Crystal record: AgAuSe (Cmcm)

AgAuSe was derived from AgAuS (Cmc21; itself made from AgCuS by substitution) by replacing S by Se.

Structure relaxed by PBEsol in the program VASP. Relaxed separately: the machine-learned potential SevenNet-0.

Computing times, on virtual CPUs of a shared server
Method | k-points | One run
PBEsol (VASP) | 7×7×4 | not given
MS2 (GPAW) | 7×7×4 | 4.3 min on 2 CPUs
SevenNet-0 | n/a | under 1 s on 1 CPU
One run is the wall time to compute the 6-atom cell from scratch, at fixed geometry with those k-points, plus any analysis of its bands, orbitals and charges, which differs between methods.

A machine-learned potential finds that this structure, once disturbed, distorts and gains at least 86 meV per atom.

The crystal is orthorhombic, Cmcm (No. 63), with a = 4.469 Å, b = 7.783 Å, c = 7.499 Å. Its sites are Se 4c (0, 0.219, 1/4); Ag 4a (0, 0, 0); Au 4c (0, 0.561, 1/4).

Method | Formation energy (eV/atom) | Volume per atom (Å³) | Bulk modulus (GPa) | Highest TO phonon at Γ (cm⁻¹)
PBEsol | 0.074 | 21.73 | 40 | 210
SevenNet-0 | −0.013 | 23.73 | 34 | 187

It has no band gap in PBEsol.

At 0 K, PBEsol finds no imaginary vibration at the zone centre, though SevenNet-0 finds a vibration that is very soft or unstable. In PBEsol it is unstable against its elements.